Computed properties of Pb3CdSeTe3 (Amm2)

Pb3CdSeTe3 was modelled from Pb3HgSeTe3 (Amm2; itself made from PbTe by substitution) by replacing Hg by Cd.

Method
We optimised the atoms and lattice with plane-wave PBEsol in VASP, keeping the symmetry. We then ran GLLB-SC (GPAW) on the result. For comparison we relaxed it with the machine-learned potential PET-MAD-S 1.6.

Computing times, on virtual CPUs of a shared server
Method | k-points | One run
PBEsol (VASP) | 6×4×4 | not given
GLLB-SC (GPAW) | 6×4×4 | 2.1 min on 2 CPUs
PET-MAD-S 1.6 | n/a | under 1 s on 1 CPU
One run is the wall time to compute the 8-atom cell from scratch, at fixed geometry with those k-points, plus any analysis of its bands, orbitals and charges, which differs between methods.

Spin-orbit coupling is left out of the properties listed below, though the crystal holds Pb and Te.

Structure
The crystal is orthorhombic (Amm2). Its primitive cell in extended XYZ format, in Å:
8
Lattice="0 4.5109 0 6.1052 0 -4.5757 -6.1052 0 -4.5757" pbc="T T T"
Se 0 0 -8.996
Te 0 0 -4.588
Te 3.285 2.255 -6.658
Te -3.285 2.255 -6.658
Cd 0 2.255 -2.796
Pb 3.169 0 -4.469
Pb -3.169 0 -4.469
Pb 0 2.255 -7.124

Cd has 4 Te at 2.88 to 2.91 Å.

Properties
Property | Method and value
Band gap (eV) | PBEsol gives 0.33, GLLB-SC gives 0.77
Formation energy (eV/atom) | PBEsol gives −0.363, PET-MAD-S 1.6 gives −0.526
Volume per atom (Å³) | PBEsol gives 31.50, PET-MAD-S 1.6 gives 33.63
Bulk modulus (GPa) | PET-MAD-S 1.6 gives 25
Harmonic-mean electron mass (m_e) | PBEsol gives 0.210
Harmonic-mean hole mass (m_e) | PBEsol gives 0.09

In PBEsol the gap is indirect; the valence edge is mainly Te p and Pb s; the conduction edge is mainly Pb p and Cd s. The tight-binding model GFN1-xTB disagrees on the bulk modulus, giving 74 GPa.

Stability
At 0 K, PET-MAD-S 1.6 finds no imaginary vibration in a supercell of 64 atoms.